Relaxed structures: Cs4PdPtC4

In Cs4PdPtC4, one Pd atom in 4 was replaced by Co, Cu or Ag. All runs used one cell of 40 atoms, in which the atoms and the lattice relaxed.

Cs4PdPtC4 (P-3m1), relaxed in PBE (VASP):
{"group": "P-3m1", "cell": {"a": 5.75, "c": 10.561}, "sites": [["C", "2c", 0, 0, 0.1886], ["C", "2c", 0, 0, 0.3091], ["Cs", "2d", "1/3", "2/3", 0.1348], ["Cs", "2d", "1/3", "2/3", 0.6373], ["Pd", "1b", 0, 0, 0.5], ["Pt", "1a", 0, 0, 0]]}

Cs4PdPtC4 (P-3m1), relaxed in SCAN (VASP):
{"group": "P-3m1", "cell": {"a": 5.682, "c": 10.425}, "sites": [["C", "2c", 0, 0, 0.1875], ["C", "2c", 0, 0, 0.3086], ["Cs", "2d", "1/3", "2/3", 0.3606], ["Cs", "2d", "1/3", "2/3", 0.8629], ["Pd", "1b", 0, 0, 0.5], ["Pt", "1a", 0, 0, 0]]}

Co substituting for Pd in Cs4PdPtC4 (P-3m1), 1 in 4, spin-polarized, relaxed in PBE (VASP):
{"group": "P-3m1", "cell": {"a": 11.521, "c": 10.479}, "sites": [["C", "2c", 0, 0, 0.1932], ["C", "2c", 0, 0, 0.3168], ["C", "6i", 0, 0.5, 0.1885], ["C", "6i", 0, 0.5, 0.3097], ["Co", "1b", 0, 0, 0.5], ["Cs", "2d", "1/3", "2/3", 0.3643], ["Cs", "2d", "1/3", "2/3", 0.8626], ["Cs", "6i", 0.1662, 0.3323, 0.6378], ["Cs", "6i", 0.1676, 0.3353, 0.1353], ["Pd", "3f", 0, 0.5, 0.5], ["Pt", "1a", 0, 0, 0], ["Pt", "3e", 0, 0.5, 0]]}

Cu substituting for Pd in Cs4PdPtC4 (P-3m1), 1 in 4, spin-polarized, relaxed in PBE (VASP):
{"group": "P-3m1", "cell": {"a": 11.542, "c": 10.474}, "sites": [["C", "2c", 0, 0, 0.1936], ["C", "2c", 0, 0, 0.3169], ["C", "6i", 0.0002, 0.5001, 0.6902], ["C", "6i", 0.0004, 0.5002, 0.8115], ["Cs", "2d", "1/3", "2/3", 0.3557], ["Cs", "2d", "1/3", "2/3", 0.8682], ["Cs", "6i", 0.1665, 0.333, 0.1345], ["Cs", "6i", 0.1699, 0.3398, 0.6401], ["Cu", "1b", 0, 0, 0.5], ["Pd", "3f", 0, 0.5, 0.5], ["Pt", "1a", 0, 0, 0], ["Pt", "3e", 0, 0.5, 0]]}

Ag substituting for Pd in Cs4PdPtC4 (P-3m1), 1 in 4, spin-polarized, relaxed in PBE (VASP):
{"group": "P-3m1", "cell": {"a": 11.553, "c": 10.559}, "sites": [["Ag", "1b", 0, 0, 0.5], ["C", "2c", 0, 0, 0.187], ["C", "2c", 0, 0, 0.3078], ["C", "6i", 0.0001, 0.5, 0.1885], ["C", "6i", 0.0003, 0.5001, 0.6908], ["Cs", "2d", "1/3", "2/3", 0.1267], ["Cs", "2d", "1/3", "2/3", 0.6445], ["Cs", "6i", 0.1662, 0.3324, 0.8648], ["Cs", "6i", 0.1718, 0.3436, 0.3579], ["Pd", "3f", 0, 0.5, 0.5], ["Pt", "1a", 0, 0, 0], ["Pt", "3e", 0, 0.5, 0]]}

Ag substituting for Pd in Cs4PdPtC4 (P-3m1), 1 in 4, spin-polarized, relaxed in SCAN (VASP):
{"group": "P-3m1", "cell": {"a": 11.407, "c": 10.42}, "sites": [["Ag", "1b", 0, 0, 0.5], ["C", "2c", 0, 0, 0.186], ["C", "2c", 0, 0, 0.3075], ["C", "6i", 0.0001, 0.5001, 0.1875], ["C", "6i", 0.0002, 0.5001, 0.6913], ["Cs", "2d", "1/3", "2/3", 0.1296], ["Cs", "2d", "1/3", "2/3", 0.6459], ["Cs", "6i", 0.1667, 0.3334, 0.8631], ["Cs", "6i", 0.1707, 0.3414, 0.352], ["Pd", "3f", 0, 0.5, 0.5], ["Pt", "1a", 0, 0, 0], ["Pt", "3e", 0, 0.5, 0]]}
